AgNiTiO4 (Imma)

The starting structure is that of LiCrTiO4 (Imma), with Cr replaced by Ni, and Li replaced by Ag.

VASP relaxed the atoms and the lattice in PBE+U, with PBE PAW potentials (O, Ti_pv, Ni_pv, Ag), a 520 eV cutoff, Gaussian smearing of 0.05 eV, U = 6.2 eV on Ni d and 5×5×5 k-points along the computed cell's own vectors. r2SCAN was run once at that geometry, with no U, from the same starting spins. The spins are collinear and spin–orbit coupling is left out, so no moment has an orbital part. An atom's moment is the part within a sphere round it, so the atoms' moments needn't add up to the cell's. In a test, such moments on V to Ni lay typically 0.2 to 0.4 μB from measured ordered moments. In a test, a search of spin orders like the one below ended with antiparallel spins for three in four known antiferromagnets, and with parallel ones for seven in eight ferromagnets.

Computing times, on virtual CPUs of a shared Intel Xeon server
Method | k-points | Work | Runs | Total CPU time
PBE+U (VASP) | 5×5×5 | 1 cell of 14 atoms, relaxed | 16 | 8.9 h
r2SCAN (VASP) | 5×5×5 | 1 cell of 14 atoms, fixed geometry | 1 | 38 min
A total includes any relaxation, mostly from another method's geometry, and further runs for band edges, spin states, other properties or references, whose cells and meshes can differ.

In a metal, r2SCAN tends to overstate moments. The PBE+U formation energy is against the pure elements, each relaxed by the same method but with no U on Ni. It includes the fitted corrections of Wang et al. (2021) that the Materials Project uses: −0.687 eV for each O and −2.541 eV for each Ni. In a test on known compounds, such values lay typically 0.05 eV per atom from measured enthalpies, and over 0.18 in one case of ten. It doesn't show whether the crystal is stable against other compounds.

Net spin moment of the 14-atom cell: PBE+U gives 2.03 μB, r2SCAN gives 2.00 μB
Formation energy: PBE+U gives −1.879 eV/atom
Volume: PBE+U gives 11.91 Å³ per atom

In PBE+U the state given has parallel spins, and no gap or one of under 0.1 eV. Its spins started with sizes of 0.6 μB on Ti and 3 μB on Ni. The crystal was first relaxed from a start with parallel spins, and two other patterns of signs were then tried at that geometry. The first state is the one given. The nearest other had antiparallel spins that cancel, and lay 24 meV per atom of Ni above it. An order that wasn't tried may lie lower. The relaxation kept the symmetry of the atoms and their starting spins. Any distortions of under 0.02 Å were then averaged out.

The crystal is orthorhombic (Imma). Its 14-atom cell in fractional coordinates:
a, b, c = 6.133, 6.133, 6.133 Å; α, β, γ = 120.36°, 116.34°, 92.92°
O 0.3028 0.2536 0.0492
O 0.7044 0.2536 0.4508
O 0.2956 0.7464 0.5492
O 0.6972 0.7464 0.9508
O 0.7301 0.265 0.0349
O 0.7301 0.6952 0.4651
O 0.2699 0.735 0.9651
O 0.2699 0.3048 0.5349
Ti 0.5 0.5 0.5
Ti 0.5 0 0
Ni 0.5 0.5 0
Ni 0 0.5 0.5
Ag 0.8896 0.1396 0.75
Ag 0.1104 0.8604 0.25

Spin moments in μB, in the same order of atoms:
PBE+U: −0.07 −0.07 −0.07 −0.07 −0.12 −0.12 −0.12 −0.12 0.06 0.06 1.71 1.71 −0.31 −0.31
r2SCAN: −0.04 −0.04 −0.04 −0.04 −0.06 −0.06 −0.06 −0.06 0.06 0.06 1.40 1.40 −0.25 −0.25